Relaxed structures: Ge3Si

One point defect at a time was put into Ge3Si: Ge vacancy (site 3 of 9); Si-on-Ge antisite (site 8 of 9). The perfect cell has 36 atoms. Its lattice was held, and the atoms relaxed.

A neutral Ge vacancy (site 3 of 9) in Ge3Si (Cm), 36-atom cell, relaxed in PBE:
35
Lattice="-2.8327 -6.0311 -6.0218 -2.8327 6.0311 -6.0218 11.3433 0 0" pbc="T T T"
Si 0.032 -0.017 -11.983
Si 1.465 -0.017 -10.062
Ge -4.252 0.009 -10.04
Ge 3.968 -2.01 -8.289
Ge 5.574 -3.953 -8.064
Ge 5.574 -0.068 -8.064
Ge 0.14 -4.008 -8.029
Ge -1.349 -2.01 -8.033
Ge 0.14 -0.012 -8.029
Ge -1.365 2.022 -8.025
Ge 4.221 2.018 -7.996
Ge 0.108 4.021 -8.024
Ge 5.689 4.021 -7.938
Si 2.848 -2.01 -6.056
Si 1.52 -4.017 -6.007
Ge 7.066 -4.002 -6.039
Ge -2.811 -2.01 -6.02
Si 1.52 -0.003 -6.007
Ge 7.066 -0.019 -6.039
Si 2.865 2.027 -5.961
Ge 8.444 2.058 -6.024
Si 1.513 4.021 -6.01
Ge 8.444 5.984 -6.024
Ge 6.88 4.021 -5.717
Ge 0.068 -4.029 -4.052
Si 4.206 -2.01 -4.084
Ge 0.068 0.008 -4.052
Ge 0.046 4.021 -4.061
Ge 5.616 -4.016 -4.023
Ge -1.378 -2.01 -3.977
Ge 5.616 -0.005 -4.023
Ge -1.42 2.002 -4.018
Si 4.297 2.027 -4.04
Ge 1.468 -0.012 -2.003
Ge 7.054 -0.008 -1.975

A neutral Si-on-Ge antisite (site 8 of 9) in Ge3Si (Cm), 36-atom cell, relaxed in PBE:
36
Lattice="-2.8327 -6.0311 -6.0218 -2.8327 6.0311 -6.0218 11.3433 0 0" pbc="T T T"
Ge -5.665 0 -12.04
Si -0.017 0 -12.005
Si 1.382 0 -10.072
Ge 2.768 -2.005 -10.036
Ge -4.254 0 -10.003
Ge 2.768 2.005 -10.036
Ge 0.084 -4.02 -8.017
Ge -1.369 -2.011 -8.029
Ge 4.216 -1.976 -7.995
Ge 0.084 0 -8.018
Si 5.642 0 -8.034
Ge -1.369 2.011 -8.029
Ge 4.216 1.976 -7.995
Ge 0.084 4.02 -8.017
Ge 7.043 0 -6.053
Si 1.489 -4.021 -6.022
Ge 7.071 -4.022 -6.015
Si 2.825 -2.009 -5.979
Ge 8.501 -2.005 -6.038
Si 1.493 0 -6.017
Si 2.825 2.009 -5.979
Ge 8.501 2.005 -6.038
Si 1.489 4.021 -6.022
Ge 7.071 4.022 -6.015
Ge 0.048 -4.023 -4.051
Ge 0.048 4.023 -4.051
Ge -1.401 -2.006 -4.024
Si 4.219 -2.013 -4.044
Ge 0.058 0 -4.047
Ge 5.593 0 -4.031
Ge -1.401 2.006 -4.024
Si 4.219 2.013 -4.044
Ge 8.476 -2.017 -2.015
Ge 1.467 0 -1.997
Ge 7.022 0 -1.983
Ge 8.476 2.017 -2.015
